Relaxed structures: HfZr3Bi4

In HfZr3Bi4, one Hf atom in 4 was replaced by Na, Sc or Ta. All runs used one cell of 32 atoms, in which the atoms and the lattice relaxed.

HfZr3Bi4 (Pmmn), relaxed in PBEsol:
{"group": "Pmmn", "origin": 2, "cell": {"a": 5.567, "b": 11.119, "c": 6.329}, "sites": [["Bi", "2a", 0.25, 0.25, 0.6702], ["Bi", "2b", 0.25, 0.75, 0.6725], ["Bi", "4e", 0.25, 0.0008, 0.3283], ["Hf", "2a", 0.25, 0.25, 0.1439], ["Zr", "2b", 0.25, 0.75, 0.1493], ["Zr", "4e", 0.25, 0.5, 0.8518]]}

HfZr3Bi4 (Pmmn), relaxed in HSE03:
{"group": "Pmmn", "origin": 2, "cell": {"a": 5.606, "b": 11.193, "c": 6.438}, "sites": [["Bi", "2a", 0.25, 0.25, 0.6769], ["Bi", "2b", 0.25, 0.75, 0.6784], ["Bi", "4e", 0.25, 0.0008, 0.3223], ["Hf", "2a", 0.25, 0.25, 0.1462], ["Zr", "2b", 0.25, 0.75, 0.1516], ["Zr", "4e", 0.25, 0.5004, 0.8497]]}

HfZr3Bi4 (Pmmn), relaxed in HSE06:
{"group": "Pmmn", "origin": 2, "cell": {"a": 5.604, "b": 11.185, "c": 6.425}, "sites": [["Bi", "2a", 0.25, 0.25, 0.6772], ["Bi", "2b", 0.25, 0.75, 0.6785], ["Bi", "4e", 0.25, 0.0007, 0.3221], ["Hf", "2a", 0.25, 0.25, 0.1469], ["Zr", "2b", 0.25, 0.75, 0.1522], ["Zr", "4e", 0.25, 0.5005, 0.8492]]}

Na substituting for Hf in HfZr3Bi4 (Pmmn), 1 in 4, relaxed in PBEsol:
32
Lattice="-5.6364 0 -6.2128 5.6364 0 -6.2128 0 -11.2674 0" pbc="T T T"
Zr -0.017 -8.46 -11.464
Zr -0.017 -2.808 -11.464
Bi -0.03 -5.634 -10.411
Bi -0.004 0 -10.368
Bi -2.818 -5.634 -8.262
Bi -2.818 0 -8.278
Bi 2.818 0 -8.286
Bi 0 -8.462 -8.239
Bi 2.818 -5.634 -8.233
Bi 0 -2.805 -8.239
Zr -2.818 -8.53 -7.159
Zr 2.818 -8.449 -7.171
Zr 0.074 -5.634 -7.189
Zr 2.818 -2.819 -7.171
Zr -2.818 -2.737 -7.159
Hf 0.01 0 -7.137
Zr 0.017 -8.46 -5.251
Na -2.818 -5.634 -5.271
Hf 2.818 -5.634 -5.25
Zr 0.017 -2.808 -5.251
Zr -2.818 0 -5.266
Zr 2.818 0 -5.288
Bi -2.818 -8.475 -4.179
Bi 2.818 -8.446 -4.169
Bi 0.03 -5.634 -4.198
Bi -2.818 -2.793 -4.179
Bi 2.818 -2.822 -4.169
Bi 0.004 0 -4.155
Bi 0 -8.462 -2.026
Bi 0 -2.805 -2.026
Zr -0.074 -5.634 -0.976
Hf -0.01 0 -0.924

Na substituting for Hf in HfZr3Bi4 (Pmmn), 1 in 4, relaxed in HSE03:
32
Lattice="-5.696 0 -6.2603 5.696 0 -6.2603 0 -11.3917 0" pbc="T T T"
Zr -0.023 -8.552 -11.527
Zr -0.023 -2.84 -11.527
Bi -0.024 -5.696 -10.54
Bi -0.004 0 -10.484
Bi 0.001 -8.555 -8.268
Bi -2.848 -5.696 -8.286
Bi 0.001 -2.836 -8.268
Bi -2.848 0 -8.308
Bi 2.848 0 -8.316
Bi 2.848 -5.696 -8.226
Zr 2.848 -8.546 -7.257
Zr 0.064 -5.696 -7.279
Zr 2.848 -2.845 -7.257
Zr -2.848 -8.621 -7.238
Zr -2.848 -2.771 -7.238
Hf 0.009 0 -7.218
Zr 0.023 -8.552 -5.266
Na -2.848 -5.696 -5.266
Zr 0.023 -2.84 -5.266
Zr -2.848 0 -5.279
Zr 2.848 0 -5.304
Hf 2.848 -5.696 -5.229
Bi -2.848 -8.573 -4.252
Bi 0.024 -5.696 -4.28
Bi -2.848 -2.819 -4.252
Bi 2.848 -8.548 -4.241
Bi 2.848 -2.844 -4.241
Bi 0.004 0 -4.224
Bi -0.001 -8.555 -2.008
Bi -0.001 -2.836 -2.008
Zr -0.064 -5.696 -1.019
Hf -0.009 0 -0.957

Na substituting for Hf in HfZr3Bi4 (Pmmn), 1 in 4, relaxed in HSE06:
32
Lattice="-5.6927 0 -6.2489 5.6927 0 -6.2489 0 -11.3852 0" pbc="T T T"
Zr -0.025 -8.546 -11.503
Zr -0.025 -2.839 -11.503
Bi -0.022 -5.693 -10.525
Bi -0.004 0 -10.467
Bi 0.001 -8.551 -8.252
Bi -2.846 -5.693 -8.268
Bi 0.001 -2.834 -8.252
Bi -2.846 0 -8.29
Bi 2.846 0 -8.3
Bi 2.846 -5.693 -8.204
Zr 0.063 -5.693 -7.271
Zr -2.846 -8.617 -7.227
Zr 2.846 -8.543 -7.247
Zr -2.846 -2.768 -7.227
Zr 2.846 -2.842 -7.247
Hf 0.009 0 -7.208
Zr 0.025 -8.546 -5.254
Na -2.846 -5.693 -5.252
Zr 0.025 -2.839 -5.254
Zr -2.846 0 -5.265
Zr 2.846 0 -5.291
Hf 2.846 -5.693 -5.211
Bi 0.022 -5.693 -4.277
Bi -2.846 -8.567 -4.247
Bi 2.846 -8.544 -4.235
Bi -2.846 -2.819 -4.247
Bi 2.846 -2.842 -4.235
Bi 0.004 0 -4.218
Bi -0.001 -8.551 -2.003
Bi -0.001 -2.834 -2.003
Zr -0.063 -5.693 -1.022
Hf -0.009 0 -0.959

Sc substituting for Hf in HfZr3Bi4 (Pmmn), 1 in 4, relaxed in PBEsol:
32
Lattice="-5.5993 0 -6.2673 5.5993 0 -6.2673 0 -11.1841 0" pbc="T T T"
Zr -0.004 -8.393 -11.59
Zr -0.004 -2.792 -11.59
Bi -0.014 -5.592 -10.497
Bi -0.002 0 -10.459
Bi 0.002 -8.4 -8.326
Bi -2.8 -5.592 -8.296
Bi 2.8 -5.592 -8.324
Bi 0.002 -2.784 -8.326
Bi -2.8 0 -8.334
Bi 2.8 0 -8.331
Zr -2.8 -8.425 -7.219
Zr 2.8 -8.393 -7.214
Zr 0.037 -5.592 -7.231
Zr -2.8 -2.759 -7.219
Zr 2.8 -2.791 -7.214
Hf 0.006 0 -7.182
Zr 0.004 -8.393 -5.322
Sc -2.8 -5.592 -5.313
Hf 2.8 -5.592 -5.33
Zr 0.004 -2.792 -5.322
Zr -2.8 0 -5.32
Zr 2.8 0 -5.323
Bi -2.8 -8.393 -4.22
Bi 2.8 -8.382 -4.207
Bi 0.014 -5.592 -4.23
Bi -2.8 -2.792 -4.22
Bi 2.8 -2.802 -4.207
Bi 0.002 0 -4.192
Bi -0.002 -8.4 -2.059
Bi -0.002 -2.784 -2.059
Zr -0.037 -5.592 -0.963
Hf -0.006 0 -0.914

Sc substituting for Hf in HfZr3Bi4 (Pmmn), 1 in 4, relaxed in HSE03:
32
Lattice="-5.6502 0 -6.3487 5.6502 0 -6.3487 0 -11.285 0" pbc="T T T"
Zr -0.008 -8.465 -11.72
Zr -0.008 -2.82 -11.72
Bi -0.023 -5.642 -10.679
Bi -0.001 0 -10.638
Bi 0.003 -8.476 -8.395
Bi 2.825 -5.642 -8.39
Bi 0.003 -2.809 -8.395
Bi -2.825 0 -8.413
Bi 2.825 0 -8.404
Bi -2.825 -5.642 -8.332
Zr 0.042 -5.642 -7.352
Zr -2.825 -8.511 -7.335
Zr 2.825 -8.48 -7.329
Zr -2.825 -2.774 -7.335
Zr 2.825 -2.805 -7.329
Hf 0.008 0 -7.297
Zr 0.008 -8.465 -5.371
Hf 2.825 -5.642 -5.381
Zr 0.008 -2.82 -5.371
Zr -2.825 0 -5.375
Zr 2.825 0 -5.372
Sc -2.825 -5.642 -5.321
Bi -2.825 -8.478 -4.319
Bi 2.825 -8.458 -4.302
Bi 0.023 -5.642 -4.33
Bi -2.825 -2.807 -4.319
Bi 2.825 -2.827 -4.302
Bi 0.001 0 -4.29
Bi -0.003 -8.476 -2.046
Bi -0.003 -2.809 -2.046
Zr -0.042 -5.642 -1.003
Hf -0.008 0 -0.948

Sc substituting for Hf in HfZr3Bi4 (Pmmn), 1 in 4, relaxed in HSE06:
32
Lattice="-5.6511 0 -6.3294 5.6511 0 -6.3294 0 -11.2865 0" pbc="T T T"
Zr -0.009 -8.465 -11.679
Zr -0.009 -2.822 -11.679
Bi -0.021 -5.643 -10.65
Bi -0.002 0 -10.61
Bi 0.004 -8.477 -8.367
Bi 2.826 -5.643 -8.354
Bi 0.004 -2.809 -8.367
Bi -2.826 0 -8.383
Bi 2.826 0 -8.379
Bi -2.826 -5.643 -8.304
Zr -2.826 -8.515 -7.32
Zr 2.826 -8.484 -7.312
Zr 0.044 -5.643 -7.337
Zr -2.826 -2.771 -7.32
Zr 2.826 -2.803 -7.312
Hf 0.009 0 -7.281
Hf 2.826 -5.643 -5.35
Zr -2.826 0 -5.352
Zr 2.826 0 -5.351
Zr 0.009 -8.465 -5.349
Sc -2.826 -5.643 -5.299
Zr 0.009 -2.822 -5.349
Bi -2.826 -8.478 -4.31
Bi 2.826 -8.461 -4.291
Bi 0.021 -5.643 -4.321
Bi -2.826 -2.808 -4.31
Bi 2.826 -2.825 -4.291
Bi 0.002 0 -4.28
Bi -0.004 -8.477 -2.038
Bi -0.004 -2.809 -2.038
Zr -0.044 -5.643 -1.007
Hf -0.009 0 -0.952

Ta substituting for Hf in HfZr3Bi4 (Pmmn), 1 in 4, relaxed in PBEsol:
32
Lattice="-5.5145 0 -6.4222 5.5145 0 -6.4222 0 -11.0227 0" pbc="T T T"
Zr 0 -8.264 -11.917
Zr 0 -2.758 -11.917
Bi 0.096 -5.511 -10.741
Bi -0.011 0 -10.731
Bi -2.757 -5.511 -8.617
Bi 2.757 0 -8.558
Bi 0.004 -8.274 -8.533
Bi 0.004 -2.748 -8.533
Bi -2.757 0 -8.477
Bi 2.757 -5.511 -8.438
Zr -2.757 -8.226 -7.352
Zr -2.757 -2.796 -7.352
Zr 2.757 -8.267 -7.338
Zr -0.041 -5.511 -7.346
Zr 2.757 -2.755 -7.338
Hf -0.003 0 -7.321
Ta -2.757 -5.511 -5.665
Zr 0 -8.264 -5.495
Zr 0 -2.758 -5.495
Zr 2.757 0 -5.518
Hf 2.757 -5.511 -5.448
Zr -2.757 0 -5.445
Bi 2.757 -8.281 -4.307
Bi -2.757 -8.17 -4.324
Bi -0.096 -5.511 -4.319
Bi -2.757 -2.853 -4.324
Bi 2.757 -2.742 -4.307
Bi 0.011 0 -4.309
Bi -0.004 -8.274 -2.111
Bi -0.004 -2.748 -2.111
Zr 0.041 -5.511 -0.924
Hf 0.003 0 -0.899

Ta substituting for Hf in HfZr3Bi4 (Pmmn), 1 in 4, relaxed in HSE03:
32
Lattice="-5.5378 0 -6.6037 5.5378 0 -6.6037 0 -11.0698 0" pbc="T T T"
Zr -0.002 -8.298 -12.252
Zr -0.002 -2.772 -12.252
Bi 0.115 -5.535 -11.097
Bi -0.018 0 -11.093
Bi -2.769 -5.535 -8.841
Bi 2.769 0 -8.768
Bi 0 -8.308 -8.719
Bi 0 -2.762 -8.719
Bi 2.769 -5.535 -8.591
Bi -2.769 0 -8.633
Zr -2.769 -8.253 -7.551
Zr 2.769 -8.31 -7.558
Zr -0.055 -5.535 -7.555
Zr -2.769 -2.816 -7.551
Zr 2.769 -2.759 -7.558
Hf -0.001 0 -7.532
Ta -2.769 -5.535 -5.851
Zr 2.769 0 -5.688
Zr 0.002 -8.298 -5.648
Hf 2.769 -5.535 -5.577
Zr 0.002 -2.772 -5.648
Zr -2.769 0 -5.573
Bi 2.769 -8.323 -4.489
Bi -2.769 -8.187 -4.496
Bi -0.115 -5.535 -4.493
Bi -2.769 -2.883 -4.496
Bi 2.769 -2.747 -4.489
Bi 0.018 0 -4.489
Bi 0 -8.308 -2.116
Bi 0 -2.762 -2.116
Zr 0.055 -5.535 -0.952
Hf 0.001 0 -0.928

Ta substituting for Hf in HfZr3Bi4 (Pmmn), 1 in 4, relaxed in HSE06:
32
Lattice="-5.5339 0 -6.5957 5.5339 0 -6.5957 0 -11.0608 0" pbc="T T T"
Zr -0.002 -8.291 -12.234
Zr -0.002 -2.77 -12.234
Bi 0.118 -5.53 -11.085
Bi -0.019 0 -11.082
Bi -2.767 -5.53 -8.832
Bi 2.767 0 -8.76
Bi 0 -8.301 -8.707
Bi 0 -2.76 -8.707
Bi 2.767 -5.53 -8.572
Bi -2.767 0 -8.615
Zr 2.767 -8.305 -7.552
Zr 2.767 -2.756 -7.552
Zr -2.767 -8.246 -7.545
Zr -0.056 -5.53 -7.549
Zr -2.767 -2.815 -7.545
Hf -0.001 0 -7.528
Ta -2.767 -5.53 -5.844
Zr 2.767 0 -5.683
Zr 0.002 -8.291 -5.638
Hf 2.767 -5.53 -5.561
Zr 0.002 -2.77 -5.638
Zr -2.767 0 -5.559
Bi 2.767 -8.319 -4.486
Bi -2.767 -8.178 -4.492
Bi -0.118 -5.53 -4.489
Bi -2.767 -2.883 -4.492
Bi 2.767 -2.742 -4.486
Bi 0.019 0 -4.487
Bi 0 -8.301 -2.111
Bi 0 -2.76 -2.111
Zr 0.056 -5.53 -0.954
Hf 0.001 0 -0.932
